CaZnTi4O8 (Amm2)

This crystal was built from CaTi2O4 (Cmcm) by replacing 50% of the Ca by Mg in an ordered pattern, then replacing Mg by Zn.

Method
Structure relaxed by r2SCAN in our DFT code. Relaxed separately: the machine-learned potential MACE-MPA-0.

Computing times, on virtual CPUs of a shared AMD EPYC server
Method | k-points | One run
r2SCAN (our DFT code) | 12×12×3 | 2.7 min on 1 CPU
r2SCAN (VASP) | 12×12×3 | not given
r2SCAN+D3(BJ) (our DFT code) | 12×12×3 | 3.4 min on 2 CPUs
HSE06 (our DFT code) | 11×11×3 | 2 min on 8 CPUs
MACE-MPA-0 | n/a | under 1 s on 1 CPU
PBEsol+DMFT (w2dynamics) | 12×12×4 | not given
One run is the wall time to compute the 14-atom cell from scratch, at fixed geometry with those k-points, plus any analysis of its bands, orbitals and charges, which differs between methods. DMFT's k-points and times are for primitive cells, which can have fewer atoms, and one run covers its bands and all the iterations of its loop.

The density of states is a broadened average over interpolated bands, and can be 20% or more from the value at the Fermi level itself.

Structure
The crystal is orthorhombic (Amm2). Its primitive cell in extended XYZ format, in Å:
14
Lattice="1.4835 -4.822 0 1.4835 4.822 0 0 0 10.025" pbc="T T T"
O 1.483 4.765 9.98
O 1.483 4.765 5.057
O 1.483 -0.298 2.506
O 1.483 0.602 7.519
O 1.483 -2.246 6.052
O 1.483 2.186 3.842
O 1.483 2.186 1.171
O 1.483 -2.246 8.986
Zn 1.483 -3.654 2.506
Ca 1.483 3.65 7.519
Ti 1.483 -1.219 0.712
Ti 1.483 1.186 9.39
Ti 1.483 1.186 5.648
Ti 1.483 -1.219 4.301

Properties
Method | Formation energy (eV/atom) | Volume per atom (Å³) | Density of states within 0.4 eV of E_F (states/eV per atom)
r2SCAN | −2.936 | 10.24 | 0.43
MACE-MPA-0 | −2.813 | 10.62 | n/a

It has no band gap in r2SCAN, and the states at the Fermi level are mainly Ti d. Dynamical mean-field theory (PBEsol+DMFT in w2dynamics; U = 4.6 eV and J = 0.57 eV on Ti d; a static U of 8 eV on O p) describes the paramagnet at 600 K. Such results depend on U and J, and some true Mott insulators stay metals. The paramagnet is a Fermi liquid. It has a mass enhancement of 1.5 and no large unscreened d moment.

Stability
At 0 K, MACE-MPA-0 finds it unstable against strain.